Relaxed structures: YIn2N3

Films of YIn2N3 with (001) faces were cut to different thicknesses. Each has the bulk's composition, and bare surfaces. Indices refer to the conventional cell of the ordered crystal (Immm). On the cubic axes of the simpler crystal in which In and Y aren't told apart, (001) is of the type {110}. The in-plane lattice was held at the bulk's, and all atoms relaxed.

The (001) surface of YIn2N3 (Immm), 5.0 Å film, relaxed in PBE (VASP):
6
Lattice="4.8575 0 0 0 3.3839 0 0 0 16.3959" pbc="T T F"
In 0 0 6.541
N 2.429 0 6.607
N 0 1.692 8.198
Y 2.429 1.692 8.198
N 2.429 0 9.789
In 0 0 9.854

The (001) surface of YIn2N3 (Immm), 10.0 Å film, relaxed in PBE (VASP):
12
Lattice="4.8575 0 0 0 3.3839 0 0 0 21.3759" pbc="T T F"
In 0 0 6.562
N 2.429 0 6.611
N 0 1.692 8.12
Y 2.429 1.692 8.093
In 0 0 9.905
N 2.429 0 9.943
N 0 1.692 11.433
In 2.429 1.692 11.47
Y 0 0 13.283
N 2.429 0 13.256
N 0 1.692 14.765
In 2.429 1.692 14.813

The (001) surface of YIn2N3 (Immm), 14.9 Å film, relaxed in PBE (VASP):
18
Lattice="4.8575 0 0 0 3.3839 0 0 0 26.356" pbc="T T F"
In 0 0 6.552
N 2.429 0 6.612
N 0 1.692 8.137
Y 2.429 1.692 8.106
In 0 0 9.886
N 2.429 0 9.927
N 0 1.692 11.47
In 2.429 1.692 11.492
Y 0 0 13.178
N 2.429 0 13.178
N 0 1.692 14.886
In 2.429 1.692 14.864
N 2.429 0 16.429
In 0 0 16.47
N 0 1.692 18.219
Y 2.429 1.692 18.25
N 2.429 0 19.744
In 0 0 19.804

The (001) surface of YIn2N3 (Immm), 19.9 Å film, relaxed in PBE (VASP):
24
Lattice="4.8575 0 0 0 3.3839 0 0 0 31.336" pbc="T T F"
In 0 0 6.55
N 2.429 0 6.609
N 0 1.692 8.131
Y 2.429 1.692 8.104
In 0 0 9.884
N 2.429 0 9.926
N 0 1.692 11.461
In 2.429 1.692 11.488
Y 0 0 13.181
N 2.429 0 13.188
N 0 1.692 14.868
In 2.429 1.692 14.851
In 0 0 16.485
N 2.429 0 16.468
N 0 1.692 18.148
Y 2.429 1.692 18.155
In 0 0 19.848
N 2.429 0 19.875
N 0 1.692 21.41
In 2.429 1.692 21.452
Y 0 0 23.232
N 2.429 0 23.206
N 0 1.692 24.727
In 2.429 1.692 24.786
